Relaxed structures: PtPd8

In PtPd8, every Pd atom was replaced by Li or Zn. Each began in the structure of PtPd8, and the atoms and the lattice relaxed within its symmetry.

PtPd8 (I4/mmm), relaxed in PBEsol (GPAW):
{"group": "I4/mmm", "cell": {"a": 8.236, "c": 3.879}, "sites": [["Pd", "8h", 0.1666, 0.1666, 0.5], ["Pd", "8i", 0, 0.3335, 0], ["Pt", "2a", 0, 0, 0]]}

PtPd8 (I4/mmm), relaxed in SOGGA11 (VASP):
{"group": "I4/mmm", "cell": {"a": 8.35, "c": 3.933}, "sites": [["Pd", "8h", 0.1658, 0.1658, 0.5], ["Pd", "8i", 0, 0.3328, 0], ["Pt", "2a", 0, 0, 0]]}

PtLi8 (I4/mmm), relaxed in PBEsol (GPAW):
{"group": "I4/mmm", "cell": {"a": 8.669, "c": 4.064}, "sites": [["Li", "8h", 0.1502, 0.1502, 0.5], ["Li", "8i", 0, 0.3127, 0], ["Pt", "2a", 0, 0, 0]]}

PtLi8 (I4/mmm), relaxed in SOGGA11 (VASP):
{"group": "I4/mmm", "cell": {"a": 8.171, "c": 3.949}, "sites": [["Li", "8h", 0.1509, 0.1509, 0.5], ["Li", "8i", 0, 0.3134, 0], ["Pt", "2a", 0, 0, 0]]}

PtZn8 (I4/mmm), relaxed in SOGGA11 (VASP):
{"group": "I4/mmm", "cell": {"a": 8.45, "c": 3.891}, "sites": [["Pt", "2a", 0, 0, 0], ["Zn", "8h", 0.1635, 0.1635, 0.5], ["Zn", "8i", 0, 0.3312, 0]]}

PtZn8 (I4/mmm), held on the lattice of PtPd8, relaxed in r2SCAN (VASP):
{"group": "I4/mmm", "cell": {"a": 8.305, "c": 3.914}, "sites": [["Pt", "2a", 0, 0, 0], ["Zn", "8h", 0.1647, 0.1647, 0.5], ["Zn", "8i", 0, 0.333, 0]]}

PtZn8 (I4/mmm), held on the lattice of PtPd8, relaxed in PBEsol (GPAW):
{"group": "I4/mmm", "cell": {"a": 8.235, "c": 3.879}, "sites": [["Pt", "2a", 0, 0, 0], ["Zn", "8h", 0.1654, 0.1654, 0.5], ["Zn", "8i", 0, 0.3335, 0]]}

PtZn8 (I4/mmm), held on the lattice of PtPd8, relaxed in SOGGA11 (VASP):
{"group": "I4/mmm", "cell": {"a": 8.351, "c": 3.932}, "sites": [["Pt", "2a", 0, 0, 0], ["Zn", "8h", 0.1638, 0.1638, 0.5], ["Zn", "8i", 0, 0.3316, 0]]}
